Computed properties of Sc2PdCdZn2 (Amm2)

This crystal was built from Sc2PtCdZn2 (Amm2; itself made from ScCuZn by substitution) by replacing Pt by Pd.

Method
PBEsol: plane-wave DFT (GPAW), gave the structure
PET-OMAD-S: machine-learned potential, relaxed for itself

Computing times, on virtual CPUs of a shared server
Method | k-points | One run
PBEsol (GPAW) | 4×7×7 | 8.1 min on 8 CPUs
PET-OMAD-S | n/a | under 1 s on 1 CPU
One run is the wall time to compute the 12-atom cell from scratch, at fixed geometry with those k-points, plus any analysis of its bands, orbitals and charges, which differs between methods.

The density of states is a broadened average over interpolated bands, and can be 20% or more from the value at the Fermi level itself. A review of the runs doubts the density of states, as the average over energy may be far from the value at the Fermi level itself, and can even change the other way.

Structure
data_Sc2PdCdZn2
_symmetry_space_group_name_H-M 'Amm2'
_symmetry_Int_Tables_number 38
_cell_length_a 8.652
_cell_length_b 5.358
_cell_length_c 8.992
_cell_angle_alpha 90
_cell_angle_beta 90
_cell_angle_gamma 90
loop_
_atom_site_label
_atom_site_fract_x
_atom_site_fract_y
_atom_site_fract_z
Sc1 0.2955 0 0.3329
Sc2 0.1856 0 0.6728
Zn1 0.5 0 0.8348
Zn2 0 0.2408 0.4165
Zn3 0 0 0.1668
Cd1 0.5 0.2523 0.0865
Pd1 0.2402 0 0.9903

Stability
At 0 K, PET-OMAD-S finds no imaginary vibration in a supercell of 48 atoms.

Properties
Property | PBEsol | PET-OMAD-S
Formation energy (eV/atom) | −0.468 | −0.478
Volume per atom (Å³) | 17.37 | 17.36
Bulk modulus (GPa) | n/a | 99
Density of states within 0.4 eV of E_F (states/eV per atom) | 0.81 | n/a

It has no band gap in PBEsol.